Relaxed structures: CdHg2Zn2Te5

Films of CdHg2Zn2Te5 with (010) faces were cut to different thicknesses. Each has the bulk's composition, and bare surfaces. Indices refer to the conventional cell of the ordered crystal (Cm). The in-plane lattice was held at the bulk's, and all atoms relaxed.

The (010) surface of CdHg2Zn2Te5 (Cm), 4.4 Å film, relaxed in LDA:
20
Lattice="13.2835 0 0 -3.0247 10.4059 0 0 0 15.2068" pbc="T T F"
Te 2.735 3.756 6.023
Te 4.244 8.049 6.202
Te -1.725 9.898 6.258
Te 8.531 1.674 6.388
Te 10.038 5.627 6.421
Hg 2.385 6.248 7.106
Cd 0.97 2.034 7.208
Zn 3.827 10.343 7.245
Zn 8.283 4.024 7.375
Hg 9.738 8.18 7.39
Hg 4.609 2.977 7.817
Zn 0.129 9.227 7.832
Zn -1.302 5.14 7.962
Cd 6.099 7.237 7.999
Hg 10.539 1.045 8.101
Te 4.908 0.424 8.785
Te 0.377 6.877 8.819
Te 6.429 4.695 8.949
Te 12.398 2.846 9.005
Te 7.864 8.959 9.183

The (010) surface of CdHg2Zn2Te5 (Cm), 6.6 Å film, relaxed in LDA:
30
Lattice="13.2835 0 0 -3.0247 10.4059 0 0 0 17.4137" pbc="T T F"
Te 2.988 3.691 6.214
Te 8.621 1.636 6.286
Te 4.34 8.008 6.283
Te 10.28 5.496 6.427
Te -1.344 9.821 6.387
Cd 1.009 1.984 6.969
Hg 2.38 6.242 6.971
Hg 9.894 8.13 7.01
Zn 3.812 10.378 7.039
Zn 8.294 4.038 7.082
Te 4.967 0.479 8.707
Hg 9.923 1.219 8.707
Te 12.32 2.732 8.707
Hg 4.093 3.181 8.707
Te 6.46 4.757 8.707
Zn 11.509 5.221 8.707
Te 0.33 6.831 8.707
Cd 5.588 7.445 8.707
Te 7.895 8.985 8.707
Zn -0.248 9.397 8.707
Zn 8.294 4.038 10.332
Cd 1.009 1.984 10.445
Hg 2.38 6.242 10.442
Hg 9.894 8.13 10.404
Zn 3.812 10.378 10.375
Te 10.28 5.496 10.987
Te -1.344 9.821 11.027
Te 8.621 1.636 11.127
Te 4.34 8.008 11.13
Te 2.988 3.691 11.2

The (010) surface of CdHg2Zn2Te5 (Cm), 8.8 Å film, relaxed in LDA:
40
Lattice="13.2835 0 0 -3.0247 10.4059 0 0 0 19.6205" pbc="T T F"
Te 8.571 1.635 6.233
Te 2.978 3.709 6.16
Te 4.302 8.007 6.208
Te 10.293 5.506 6.391
Te -1.353 9.838 6.361
Cd 1.078 1.989 7.09
Hg 2.405 6.228 7.058
Hg 9.941 8.12 7.103
Zn 3.85 10.343 7.121
Zn 8.374 4.008 7.159
Hg 10.099 1.151 8.472
Hg 4.319 3.108 8.486
Cd 5.693 7.352 8.488
Zn 11.609 5.233 8.59
Zn -0.171 9.384 8.6
Te 5.049 0.423 8.836
Te 12.38 2.743 8.796
Te 6.593 4.72 8.83
Te 0.397 6.835 8.799
Te 7.953 8.928 8.792
Te 8.551 1.632 10.821
Te 2.823 3.725 10.828
Te 10.179 5.626 10.784
Te 4.226 7.946 10.825
Te -1.562 9.923 10.79
Zn 6.48 0.03 11.03
Zn 7.983 4.181 11.02
Cd 0.564 2.149 11.132
Hg 1.945 6.354 11.149
Hg 9.448 8.311 11.135
Hg 4.811 2.917 12.518
Zn -1.279 5.14 12.5
Cd 6.208 7.192 12.53
Zn 0.22 9.211 12.461
Hg 10.559 1.025 12.562
Te 5.164 0.304 13.23
Te 6.801 4.636 13.26
Te 12.456 2.804 13.412
Te 0.417 6.838 13.388
Te 8.107 8.912 13.461
